Computed properties of NiW (R-3m)

NiW was built from NiFe (R-3m; itself made from Fe by substitution) by replacing Fe by W.

Structure relaxed by PBEsol in the program VASP. Relaxed separately: the machine-learned potential PET-OMat-S.

Computing times, on virtual CPUs of a shared server
Method | k-points | One run
PBEsol (VASP) | 16×16×16 | 2.2 min on 2 CPUs
PET-OMat-S | n/a | under 1 s on 1 CPU
One run is the wall time to compute the 2-atom cell from scratch, at fixed geometry with those k-points, plus any analysis of its bands, orbitals and charges, which differs between methods.

A machine-learned potential finds that this structure, once disturbed, distorts and gains at least 172 meV per atom. The properties listed below are for a state with no moment on Ni. The Fermi velocity is from interpolated bands, which at times puts it 10 to 20% too low. The density of states is a broadened average over interpolated bands, and can be 20% or more from the value at the Fermi level itself.

The crystal is trigonal (R-3m). Its primitive cell in extended XYZ format, in Å:
2
Lattice="1.3403 -2.3214 0 -2.6805 0 0 0 1.5476 -4.292" pbc="T T T"
W -1.34 0.774 -2.146
Ni 0 0 0

At 0 K, local-orbital PBE in the program SIESTA finds it unstable against strain. In PBEsol it is unstable against its elements.

Property | PBEsol | PET-OMat-S
Formation energy (eV/atom) | 0.237 | 0.246
Volume per atom (Å³) | 13.35 | 13.82
Density of states at E_F (states/eV per atom) | 1.08 | n/a
Highest phonon at Γ (cm⁻¹) | n/a | 215
Mean Fermi velocity (10⁵ m/s) | 4.3 | n/a

It has no band gap in PBEsol, and the states at the Fermi level are mainly Ni d and W d.